Relaxed structures: MnB2

Shear strain was applied to MnB2 between [11-20] and [0001]. The strain is the decrease of the right angle between them, in hundredths of a radian. Only the atoms relaxed in the strained cells.

MnB2 (P6/mmm), +2.25% shear strain between [11-20] and [0001], spin-polarized, not the ground state, relaxed in PBE (VASP):
{"group": "C2/m", "cell": {"a": 2.985, "b": 5.169, "c": 2.934, "beta": 91.29}, "sites": [["B", "4h", 0, 0.3333, 0.5], ["Mn", "2a", 0, 0, 0]]}

MnB2 (P6/mmm), +4.5% shear strain between [11-20] and [0001], spin-polarized, not the ground state, relaxed in PBE (VASP):
{"group": "C2/m", "cell": {"a": 2.985, "b": 5.169, "c": 2.934, "beta": 92.58}, "sites": [["B", "4h", 0, 0.3332, 0.5], ["Mn", "2a", 0, 0, 0]]}

MnB2 (P6/mmm), +6.75% shear strain between [11-20] and [0001], spin-polarized, not the ground state, relaxed in PBE (VASP):
{"group": "C2/m", "cell": {"a": 2.986, "b": 5.169, "c": 2.935, "beta": 93.87}, "sites": [["B", "4h", 0, 0.3331, 0.5], ["Mn", "2a", 0, 0, 0]]}
